Relaxed structures: MoTe2

Biaxial strain was applied to MoTe2 in the (0001) plane. Positive strain is tensile. The atoms and the rest of the lattice relaxed, so that the only stress is the imposed one.

MoTe2 (R3m), relaxed in LDA (VASP):
{"group": "R3m", "cell": {"a": 3.485, "c": 20.722}, "sites": [["Mo", "3a", 0, 0, 0.0001], ["Te", "3a", 0, 0, 0.5799], ["Te", "3a", 0, 0, 0.7533]]}

MoTe2 (R3m), -1.5% biaxial strain in the (0001) plane, relaxed in r2SCAN+rVV10 (VASP):
{"group": "R3m", "cell": {"a": 3.497, "c": 21.607}, "sites": [["Mo", "3a", 0, 0, 0], ["Te", "3a", 0, 0, 0.5827], ["Te", "3a", 0, 0, 0.7506]]}

MoTe2 (R3m), -1.5% biaxial strain in the (0001) plane, relaxed in rev-vdW-DF2 (Quantum ESPRESSO):
{"group": "R3m", "cell": {"a": 3.502, "c": 21.404}, "sites": [["Mo", "3a", 0, 0, 0], ["Te", "3a", 0, 0, 0.5809], ["Te", "3a", 0, 0, 0.7523]]}

MoTe2 (R3m), -1.5% biaxial strain in the (0001) plane, relaxed in LDA (VASP):
{"group": "R3m", "cell": {"a": 3.433, "c": 20.989}, "sites": [["Mo", "3a", 0, 0, 0.0001], ["Te", "3a", 0, 0, 0.58], ["Te", "3a", 0, 0, 0.7532]]}

MoTe2 (R3m), +1.5% biaxial strain in the (0001) plane, relaxed in r2SCAN+rVV10 (VASP):
{"group": "R3m", "cell": {"a": 3.604, "c": 21.133}, "sites": [["Mo", "3a", 0, 0, 0], ["Te", "3a", 0, 0, 0.2494], ["Te", "3a", 0, 0, 0.4174]]}

MoTe2 (R3m), +1.5% biaxial strain in the (0001) plane, relaxed in rev-vdW-DF2 (Quantum ESPRESSO):
{"group": "R3m", "cell": {"a": 3.609, "c": 20.901}, "sites": [["Mo", "3a", 0, 0, 0], ["Te", "3a", 0, 0, 0.5808], ["Te", "3a", 0, 0, 0.7524]]}

MoTe2 (R3m), +1.5% biaxial strain in the (0001) plane, relaxed in LDA (VASP):
{"group": "R3m", "cell": {"a": 3.537, "c": 20.453}, "sites": [["Mo", "3a", 0, 0, 0], ["Te", "3a", 0, 0, 0.2465], ["Te", "3a", 0, 0, 0.4202]]}

MoTe2 (R3m), +3% biaxial strain in the (0001) plane, relaxed in r2SCAN+rVV10 (VASP):
{"group": "R3m", "cell": {"a": 3.657, "c": 20.898}, "sites": [["Mo", "3a", 0, 0, 0], ["Te", "3a", 0, 0, 0.2493], ["Te", "3a", 0, 0, 0.4174]]}

MoTe2 (R3m), +3% biaxial strain in the (0001) plane, relaxed in rev-vdW-DF2 (Quantum ESPRESSO):
{"group": "R3m", "cell": {"a": 3.662, "c": 20.648}, "sites": [["Mo", "3a", 0, 0, 0], ["Te", "3a", 0, 0, 0.2474], ["Te", "3a", 0, 0, 0.4193]]}

MoTe2 (R3m), +3% biaxial strain in the (0001) plane, relaxed in LDA (VASP):
{"group": "R3m", "cell": {"a": 3.59, "c": 20.184}, "sites": [["Mo", "3a", 0, 0, 0], ["Te", "3a", 0, 0, 0.2463], ["Te", "3a", 0, 0, 0.4204]]}

MoTe2 (R3m), +3% biaxial strain in the (0001) plane, other dimensions held, relaxed in r2SCAN+rVV10 (VASP) (doubtful: two programs disagree under rev-vdW-DF2):
{"group": "R3m", "cell": {"a": 3.657, "c": 21.387}, "sites": [["Mo", "3a", 0, 0, 0], ["Te", "3a", 0, 0, 0.251], ["Te", "3a", 0, 0, 0.4157]]}

MoTe2 (R3m), +3% biaxial strain in the (0001) plane, other dimensions held, relaxed in rev-vdW-DF2 (Quantum ESPRESSO) (doubtful: two programs disagree under rev-vdW-DF2):
{"group": "R3m", "cell": {"a": 3.662, "c": 21.146}, "sites": [["Mo", "3a", 0, 0, 0], ["Te", "3a", 0, 0, 0.2493], ["Te", "3a", 0, 0, 0.4174]]}

MoTe2 (R3m), +3% biaxial strain in the (0001) plane, other dimensions held, relaxed in LDA (VASP):
{"group": "R3m", "cell": {"a": 3.59, "c": 20.722}, "sites": [["Mo", "3a", 0, 0, 0], ["Te", "3a", 0, 0, 0.2484], ["Te", "3a", 0, 0, 0.4184]]}
